Relaxed structures: TiPtGe

Superlattices of TiPtGe and TiPtSi were built with (001) interfaces. Each has n planes of Ge and then n of Si, and n was varied. Indices refer to the conventional cell of the ordered crystal (F-43m). Each stands free: its atoms and lattice relaxed, so the two kinds of layer share one in-plane lattice. The two pure crystals are given unstrained, in the same structure.

Ti2Pt2SiGe (P-4m2), 1 + 1 superlattice, relaxed in LDA (VASP):
{"group": "P-4m2", "cell": {"a": 4.132, "c": 5.851}, "sites": [["Ge", "1d", 0, 0, 0.5], ["Pt", "2g", 0, 0.5, 0.7568], ["Si", "1b", 0.5, 0.5, 0], ["Ti", "1a", 0, 0, 0], ["Ti", "1c", 0.5, 0.5, 0.5]]}

Ti2Pt2SiGe (P-4m2), 2 + 2 superlattice, relaxed in LDA (VASP):
{"group": "P-4m2", "cell": {"a": 4.133, "c": 11.703}, "sites": [["Ge", "2g", 0, 0.5, 0.1265], ["Pt", "1b", 0.5, 0.5, 0], ["Pt", "1c", 0.5, 0.5, 0.5], ["Pt", "2e", 0, 0, 0.2552], ["Si", "2g", 0, 0.5, 0.6238], ["Ti", "2g", 0, 0.5, 0.3771], ["Ti", "2g", 0, 0.5, 0.873]]}

TiPtSi (F-43m), relaxed in LDA (VASP):
{"group": "F-43m", "cell": {"a": 5.811}, "sites": [["Pt", "4c", 0.25, 0.25, 0.25], ["Si", "4b", 0, 0, 0.5], ["Ti", "4a", 0, 0, 0]]}
